Computed properties of TiWVC2 (R3m)

TiWVC2 was built from TiWMoC2 (R3m; itself made from Ta2VC2 by substitution) by replacing Mo by V.

How was it computed?
We optimised the atoms and lattice with plane-wave r2SCAN in VASP, keeping the symmetry. For comparison we relaxed it with PBEsol (VASP) and the machine-learned potential PET-OMat-S.

Computing times, on virtual CPUs of a shared Intel Xeon server
Method | k-points | One run
r2SCAN (VASP) | 14×14×14 | 4.1 min on 2 CPUs
PBEsol (VASP) | 14×14×14 | 3.3 min on 1 CPU
SCAN (VASP) | 14×14×14 | 9 min on 1 CPU
PET-OMat-S | n/a | under 1 s on 1 CPU
One run is the wall time to compute the 5-atom cell from scratch, at fixed geometry with those k-points, plus any analysis of its bands, orbitals and charges, which differs between methods.

The formation energy's elemental references include diamond-cubic C. The density of states is a broadened average over interpolated bands, and can be 20% or more from the value at the Fermi level itself.

What does the calculation predict?
Property | r2SCAN | PBEsol | PET-OMat-S
Formation energy (eV/atom) | −0.567 | −0.520 | −0.488
Volume per atom (Å³) | 11.13 | 10.91 | 11.22
Bulk modulus (GPa) | n/a | n/a | 239
Density of states at E_F (states/eV per atom) | 0.41 | 0.44 | n/a

It has no band gap in r2SCAN, and the states at the Fermi level are mainly V d, Ti d and W d.

What is known of its stability?
At 0 K, PET-OMat-S finds no imaginary vibration in a supercell of 80 atoms.

Where are the atoms?
The crystal is trigonal (R3m). Its primitive cell in extended XYZ format, in Å:
5
Lattice="1.5053 2.6073 0 -1.5053 2.6073 0 0 -1.7382 7.0913" pbc="T T T"
C 0 1.738 5.887
C 0 1.738 1.199
Ti 0 3.476 2.365
V 0 3.476 7.088
W 0 0 4.734